Relaxed structures: Hf2SnGeO8

In Hf2SnGeO8, one O atom in 24 (next to 1 Hf and 2 Sn) was replaced by N, F or Cl. All runs used one cell of 36 atoms, in which the atoms and the lattice relaxed.

Hf2SnGeO8 (Pmmm), relaxed in r2SCAN:
{"group": "Pmmm", "cell": {"a": 3.13, "b": 6.642, "c": 6.749}, "sites": [["Ge", "1d", 0.5, 0, 0.5], ["Hf", "1a", 0, 0, 0], ["Hf", "1g", 0, 0.5, 0.5], ["O", "2o", 0.5, 0.1968, 0], ["O", "2p", 0.5, 0.291, 0.5], ["O", "2q", 0, 0, 0.3173], ["O", "2r", 0, 0.5, 0.1953], ["Sn", "1f", 0.5, 0.5, 0]]}

Hf2SnGeO8 (Pmmm), relaxed in PBEsol:
{"group": "Pmmm", "cell": {"a": 3.128, "b": 6.655, "c": 6.754}, "sites": [["Ge", "1d", 0.5, 0, 0.5], ["Hf", "1a", 0, 0, 0], ["Hf", "1g", 0, 0.5, 0.5], ["O", "2o", 0.5, 0.196, 0], ["O", "2p", 0.5, 0.2923, 0.5], ["O", "2q", 0, 0, 0.3165], ["O", "2r", 0, 0.5, 0.1958], ["Sn", "1f", 0.5, 0.5, 0]]}

Hf2SnGeO8 (Pmmm), relaxed in r2SCAN+rVV10:
{"group": "Pmmm", "cell": {"a": 3.126, "b": 6.624, "c": 6.73}, "sites": [["Ge", "1d", 0.5, 0, 0.5], ["Hf", "1a", 0, 0, 0], ["Hf", "1g", 0, 0.5, 0.5], ["O", "2o", 0.5, 0.197, 0], ["O", "2p", 0.5, 0.2907, 0.5], ["O", "2q", 0, 0, 0.3171], ["O", "2r", 0, 0.5, 0.1954], ["Sn", "1f", 0.5, 0.5, 0]]}

Hf2SnGeO8 (Pmmm), relaxed in HSEsol:
{"group": "Pmmm", "cell": {"a": 3.11, "b": 6.591, "c": 6.697}, "sites": [["Ge", "1d", 0.5, 0, 0.5], ["Hf", "1a", 0, 0, 0], ["Hf", "1g", 0, 0.5, 0.5], ["O", "2o", 0.5, 0.1971, 0], ["O", "2p", 0.5, 0.2905, 0.5], ["O", "2q", 0, 0, 0.318], ["O", "2r", 0, 0.5, 0.1947], ["Sn", "1f", 0.5, 0.5, 0]]}

N substituting for O (next to 1 Hf and 2 Sn) in Hf2SnGeO8 (Pmmm), 1 in 24, spin-polarized, relaxed in r2SCAN:
36
Lattice="0 6.6539 0 0 0 6.7882 9.3939 0 0" pbc="T T T"
Sn 1.584 3.327 0.01
Sn 7.81 3.327 0.01
O 3.161 3.327 1.325
O 6.232 3.327 1.325
N 0 3.327 1.354
O 0 0 2.145
O 3.133 0 2.151
O 6.261 0 2.151
Ge 1.568 0 3.385
Ge 4.697 0 3.398
Ge 7.826 0 3.385
O 1.565 1.935 3.397
O 4.697 1.937 3.401
O 7.829 1.935 3.397
Hf 3.132 3.327 3.38
Hf 6.262 3.327 3.38
O 1.565 4.719 3.397
O 4.697 4.717 3.401
O 7.829 4.719 3.397
Hf 0 3.327 3.485
O 0 0 4.625
O 3.13 0 4.63
O 6.264 0 4.63
O 0 3.327 5.486
O 3.126 3.327 5.456
O 6.268 3.327 5.456
Hf 0 0 6.766
Hf 3.133 0 6.784
Hf 6.261 0 6.784
O 1.566 1.303 6.783
O 4.697 1.309 6.775
O 7.828 1.303 6.783
Sn 4.697 3.327 6.769
O 4.697 5.345 6.775
O 1.566 5.35 6.783
O 7.828 5.35 6.783

N substituting for O (next to 1 Hf and 2 Sn) in Hf2SnGeO8 (Pmmm), 1 in 24, spin-polarized, relaxed in PBEsol:
36
Lattice="0 6.6691 0 0 0 6.7897 9.3855 0 0" pbc="T T T"
Sn 1.578 3.335 0.018
Sn 7.807 3.335 0.018
O 3.161 3.335 1.331
O 6.224 3.335 1.331
N 0 3.335 1.363
O 0 0 2.14
O 3.132 0 2.145
O 6.254 0 2.145
Ge 1.566 0 3.385
Ge 4.693 0 3.396
Ge 7.82 0 3.385
O 1.564 1.949 3.393
O 7.822 1.949 3.393
O 4.693 1.95 3.405
Hf 3.13 3.335 3.383
Hf 6.255 3.335 3.383
O 1.564 4.721 3.393
O 4.693 4.719 3.405
O 7.822 4.721 3.393
Hf 0 3.335 3.481
O 0 0 4.63
O 3.125 0 4.634
O 6.261 0 4.634
O 0 3.335 5.485
O 3.118 3.335 5.455
O 6.267 3.335 5.455
Hf 0 0 6.77
Hf 3.13 0 6.785
Hf 6.255 0 6.785
O 1.565 1.3 6.783
O 4.693 1.307 6.773
O 7.82 1.3 6.783
Sn 4.693 3.335 6.769
O 1.565 5.369 6.783
O 4.693 5.363 6.773
O 7.82 5.369 6.783

N substituting for O (next to 1 Hf and 2 Sn) in Hf2SnGeO8 (Pmmm), 1 in 24, spin-polarized, relaxed in r2SCAN+rVV10:
36
Lattice="0 6.6354 0 0 0 6.7691 9.3828 0 0" pbc="T T T"
Sn 1.582 3.318 0.011
Sn 7.8 3.318 0.011
O 3.158 3.318 1.322
O 6.224 3.318 1.322
N 0 3.318 1.352
O 0 0 2.137
O 3.129 0 2.143
O 6.254 0 2.143
Ge 1.566 0 3.376
Ge 4.691 0 3.388
Ge 7.817 0 3.376
O 1.563 1.928 3.387
O 4.691 1.93 3.392
O 7.82 1.928 3.387
Hf 3.129 3.318 3.371
Hf 6.254 3.318 3.371
O 1.563 4.708 3.387
O 4.691 4.706 3.392
O 7.82 4.708 3.387
Hf 0 3.318 3.475
O 0 0 4.613
O 3.126 0 4.618
O 6.257 0 4.618
O 3.121 3.318 5.439
O 6.262 3.318 5.439
O 0 3.318 5.472
Hf 0 0 6.748
Sn 4.691 3.318 6.748
Hf 3.129 0 6.765
Hf 6.254 0 6.765
O 1.564 1.301 6.764
O 4.691 1.306 6.755
O 7.819 1.301 6.764
O 1.564 5.335 6.764
O 4.691 5.329 6.755
O 7.819 5.335 6.764

N substituting for O (next to 1 Hf and 2 Sn) in Hf2SnGeO8 (Pmmm), 1 in 24, spin-polarized, relaxed in HSEsol:
36
Lattice="0 6.6009 0 0 0 6.7372 9.3341 0 0" pbc="T T T"
Sn 1.576 3.3 0.011
Sn 7.758 3.3 0.011
N 0 3.3 1.341
O 3.142 3.3 1.311
O 6.192 3.3 1.311
O 0 0 2.133
O 3.113 0 2.139
O 6.221 0 2.139
Ge 1.558 0 3.359
Ge 4.667 0 3.371
Ge 7.776 0 3.359
O 1.555 1.917 3.371
O 4.667 1.919 3.374
O 7.779 1.917 3.371
Hf 3.112 3.3 3.355
Hf 6.222 3.3 3.355
O 1.555 4.684 3.371
O 4.667 4.682 3.374
O 7.779 4.684 3.371
Hf 0 3.3 3.463
O 0 0 4.585
O 3.11 0 4.59
O 6.224 0 4.59
O 3.106 3.3 5.417
O 6.228 3.3 5.417
O 0 3.3 5.452
Hf 0 0 6.715
Hf 3.113 0 6.733
Hf 6.221 0 6.733
O 1.556 1.295 6.732
O 4.667 1.3 6.724
O 7.778 1.295 6.732
Sn 4.667 3.3 6.717
O 1.556 5.306 6.732
O 4.667 5.301 6.724
O 7.778 5.306 6.732

N substituting for O (next to 1 Hf and 2 Sn) in Hf2SnGeO8 (Pmmm), 1 in 24, spin-polarized, relaxed in HSE06:
36
Lattice="0 6.646 0 0 0 6.7861 9.3897 0 0" pbc="T T T"
Sn 1.585 3.323 0.009
Sn 7.804 3.323 0.009
N 0 3.323 1.348
O 3.159 3.323 1.32
O 6.23 3.323 1.32
O 0 0 2.15
O 3.13 0 2.156
O 6.259 0 2.156
Ge 1.567 0 3.383
Ge 4.695 0 3.397
Ge 7.822 0 3.383
O 1.564 1.933 3.396
O 4.695 1.935 3.398
O 7.825 1.933 3.396
Hf 3.131 3.323 3.379
Hf 6.259 3.323 3.379
O 1.564 4.713 3.396
O 4.695 4.711 3.398
O 7.825 4.713 3.396
Hf 0 3.323 3.488
O 0 0 4.618
O 3.13 0 4.623
O 6.26 0 4.623
O 0 3.323 5.489
O 3.126 3.323 5.458
O 6.264 3.323 5.458
Hf 0 0 6.762
Hf 3.131 0 6.782
Hf 6.258 0 6.782
O 1.565 1.302 6.781
O 4.695 1.307 6.774
O 7.824 1.302 6.781
Sn 4.695 3.323 6.767
O 1.565 5.344 6.781
O 4.695 5.339 6.774
O 7.824 5.344 6.781

F substituting for O (next to 1 Hf and 2 Sn) in Hf2SnGeO8 (Pmmm), 1 in 24, relaxed in r2SCAN:
36
Lattice="0 6.6439 0 0 0 6.7755 9.4767 0 0" pbc="T T T"
Hf 0 0 0.008
Hf 3.16 0 0.011
Hf 6.316 0 0.011
O 1.565 1.326 0.033
O 4.738 1.303 0.003
O 7.912 1.326 0.033
O 1.565 5.317 0.033
O 4.738 5.341 0.003
O 7.912 5.317 0.033
O 3.161 3.322 1.289
O 6.316 3.322 1.289
F 0 3.322 1.36
O 0 0 2.149
O 3.14 0 2.144
O 6.337 0 2.144
Hf 3.165 3.322 3.344
Hf 6.311 3.322 3.344
Ge 1.577 0 3.389
Ge 4.738 0 3.388
Ge 7.9 0 3.389
O 4.738 1.944 3.359
O 1.559 1.96 3.386
O 7.918 1.96 3.386
O 1.559 4.684 3.386
O 4.738 4.7 3.359
O 7.918 4.684 3.386
Hf 0 3.322 3.526
O 0 0 4.649
O 3.135 0 4.644
O 6.342 0 4.644
O 3.199 3.322 5.41
O 6.278 3.322 5.41
O 0 3.322 5.537
Sn 1.667 3.322 6.701
Sn 7.81 3.322 6.701
Sn 4.738 3.322 6.755

F substituting for O (next to 1 Hf and 2 Sn) in Hf2SnGeO8 (Pmmm), 1 in 24, relaxed in PBEsol:
36
Lattice="0 6.6553 0 0 0 6.7813 9.4696 0 0" pbc="T T T"
Hf 0 0 0.008
Hf 3.159 0 0.012
Hf 6.311 0 0.012
O 1.565 1.321 0.031
O 4.735 1.3 0.004
O 7.905 1.321 0.031
O 1.565 5.334 0.031
O 7.905 5.334 0.031
O 4.735 5.355 0.004
O 3.159 3.328 1.296
O 6.311 3.328 1.296
F 0 3.328 1.367
O 0 0 2.147
O 3.145 0 2.143
O 6.325 0 2.143
Hf 3.163 3.328 3.347
Hf 6.307 3.328 3.347
Ge 1.577 0 3.393
Ge 4.735 0 3.393
Ge 7.893 0 3.393
O 1.559 1.972 3.39
O 4.735 1.958 3.361
O 7.911 1.972 3.39
O 1.559 4.684 3.39
O 4.735 4.698 3.361
O 7.911 4.684 3.39
Hf 0 3.328 3.527
O 0 0 4.656
O 3.142 0 4.651
O 6.328 0 4.651
O 3.2 3.328 5.409
O 6.27 3.328 5.409
O 0 3.328 5.535
Sn 1.667 3.328 6.704
Sn 7.803 3.328 6.704
Sn 4.735 3.328 6.763

F substituting for O (next to 1 Hf and 2 Sn) in Hf2SnGeO8 (Pmmm), 1 in 24, relaxed in r2SCAN+rVV10:
36
Lattice="0 6.6255 0 0 0 6.7554 9.4632 0 0" pbc="T T T"
Hf 0 0 0.009
Hf 3.155 0 0.012
Hf 6.308 0 0.012
O 1.562 1.324 0.035
O 4.732 1.301 0.002
O 7.901 1.324 0.035
O 1.562 5.302 0.035
O 4.732 5.325 0.002
O 7.901 5.302 0.035
O 3.157 3.313 1.286
O 6.306 3.313 1.286
F 0 3.313 1.355
O 0 0 2.143
O 3.133 0 2.138
O 6.33 0 2.138
O 4.732 1.936 3.35
Hf 3.161 3.313 3.333
Hf 6.302 3.313 3.333
O 4.732 4.69 3.35
Ge 1.574 0 3.379
Ge 4.732 0 3.378
Ge 7.889 0 3.379
O 1.556 1.951 3.374
O 7.907 1.951 3.374
O 1.556 4.674 3.374
O 7.907 4.674 3.374
Hf 0 3.313 3.513
O 0 0 4.635
O 3.126 0 4.631
O 6.337 0 4.631
O 3.194 3.313 5.393
O 6.269 3.313 5.393
O 0 3.313 5.518
Sn 1.664 3.313 6.681
Sn 4.732 3.313 6.734
Sn 7.8 3.313 6.681

Cl substituting for O (next to 1 Hf and 2 Sn) in Hf2SnGeO8 (Pmmm), 1 in 24, relaxed in r2SCAN:
36
Lattice="0 6.5971 0 0 0 6.9414 9.6137 0 0" pbc="T T T"
Hf 3.188 0 0.126
Hf 6.426 0 0.126
O 4.807 1.286 0.068
O 4.807 5.311 0.068
O 3.192 3.299 1.291
O 6.421 3.299 1.291
Cl 0 3.299 1.447
O 2.869 0 2.122
O 6.745 0 2.122
O 0 0 2.189
Ge 1.546 0 3.422
Ge 8.068 0 3.422
O 4.807 1.948 3.394
Hf 3.216 3.299 3.385
Hf 6.397 3.299 3.385
O 4.807 4.649 3.394
O 1.583 1.954 3.577
O 8.031 1.954 3.577
O 1.583 4.643 3.577
O 8.031 4.643 3.577
Ge 4.807 0 3.791
Hf 0 3.299 3.823
O 0 0 4.722
O 3.2 0 4.788
O 6.414 0 4.788
O 3.332 3.299 5.497
O 6.281 3.299 5.497
O 0 3.299 5.755
Sn 1.789 3.299 6.743
Sn 7.824 3.299 6.743
Hf 0 0 6.849
O 1.595 1.306 6.833
O 8.019 1.306 6.833
O 1.595 5.291 6.833
O 8.019 5.291 6.833
Sn 4.807 3.299 6.937

Cl substituting for O (next to 1 Hf and 2 Sn) in Hf2SnGeO8 (Pmmm), 1 in 24, relaxed in PBEsol:
36
Lattice="0 6.6371 0 0 0 6.9169 9.5439 0 0" pbc="T T T"
Hf 3.185 0 0.041
Hf 6.359 0 0.041
O 4.772 1.296 0.031
O 4.772 5.341 0.031
O 3.181 3.319 1.301
O 6.363 3.319 1.301
Cl 0 3.319 1.452
O 0 0 2.173
O 3.101 0 2.178
O 6.442 0 2.178
O 4.772 1.959 3.378
Hf 3.189 3.319 3.376
Hf 6.355 3.319 3.376
O 4.772 4.678 3.378
Ge 1.591 0 3.464
Ge 4.772 0 3.53
Ge 7.953 0 3.464
O 1.58 1.978 3.552
O 7.964 1.978 3.552
O 1.58 4.659 3.552
O 7.964 4.659 3.552
Hf 0 3.319 3.813
O 0 0 4.742
O 3.211 0 4.743
O 6.333 0 4.743
O 3.309 3.319 5.471
O 6.235 3.319 5.471
O 0 3.319 5.746
Sn 1.78 3.319 6.734
Sn 7.764 3.319 6.734
Hf 0 0 6.899
O 1.599 1.304 6.857
O 7.945 1.304 6.857
Sn 4.772 3.319 6.913
O 1.599 5.333 6.857
O 7.945 5.333 6.857

Cl substituting for O (next to 1 Hf and 2 Sn) in Hf2SnGeO8 (Pmmm), 1 in 24, relaxed in r2SCAN+rVV10:
36
Lattice="0 6.5794 0 0 0 6.9127 9.5966 0 0" pbc="T T T"
Hf 3.184 0 0.123
Hf 6.413 0 0.123
O 4.798 1.283 0.063
O 4.798 5.296 0.063
O 3.185 3.29 1.284
O 6.411 3.29 1.284
Cl 0 3.29 1.438
O 2.88 0 2.124
O 6.717 0 2.124
O 0 0 2.174
Ge 1.551 0 3.427
Ge 8.045 0 3.427
O 4.798 1.936 3.371
Hf 3.21 3.29 3.367
Hf 6.387 3.29 3.367
O 4.798 4.643 3.371
O 1.581 1.948 3.564
O 8.015 1.948 3.564
O 1.581 4.632 3.564
O 8.015 4.632 3.564
Ge 4.798 0 3.752
Hf 0 3.29 3.805
O 0 0 4.708
O 3.191 0 4.765
O 6.406 0 4.765
O 3.331 3.29 5.468
O 6.265 3.29 5.468
O 0 3.29 5.732
Sn 1.787 3.29 6.709
Sn 7.809 3.29 6.709
O 1.594 1.303 6.806
O 8.003 1.303 6.806
O 1.594 5.277 6.806
O 8.003 5.277 6.806
Hf 0 0 6.855
Sn 4.798 3.29 6.907

Cl substituting for O (next to 1 Hf and 2 Sn) in Hf2SnGeO8 (Pmmm), 1 in 24, relaxed in HSE06:
36
Lattice="0 6.5954 0 0 0 6.9373 9.6062 0 0" pbc="T T T"
Hf 3.183 0 0.127
Hf 6.423 0 0.127
O 4.803 1.286 0.059
O 4.803 5.309 0.059
O 3.193 3.298 1.281
O 6.413 3.298 1.281
Cl 0 3.298 1.446
O 2.852 0 2.114
O 6.754 0 2.114
O 0 0 2.198
Ge 1.545 0 3.425
Ge 8.061 0 3.425
O 4.803 1.955 3.396
Hf 3.214 3.298 3.384
Hf 6.392 3.298 3.384
O 4.803 4.641 3.396
O 1.579 1.955 3.574
O 8.027 1.955 3.574
O 1.579 4.64 3.574
O 8.027 4.64 3.574
Ge 4.803 0 3.784
Hf 0 3.298 3.825
O 0 0 4.718
O 3.179 0 4.773
O 6.427 0 4.773
O 3.322 3.298 5.503
O 6.284 3.298 5.503
O 0 3.298 5.761
Sn 1.787 3.298 6.745
Sn 7.82 3.298 6.745
Hf 0 0 6.846
O 1.591 1.31 6.833
O 8.015 1.31 6.833
O 1.591 5.286 6.833
O 8.015 5.286 6.833
Sn 4.803 3.298 6.928
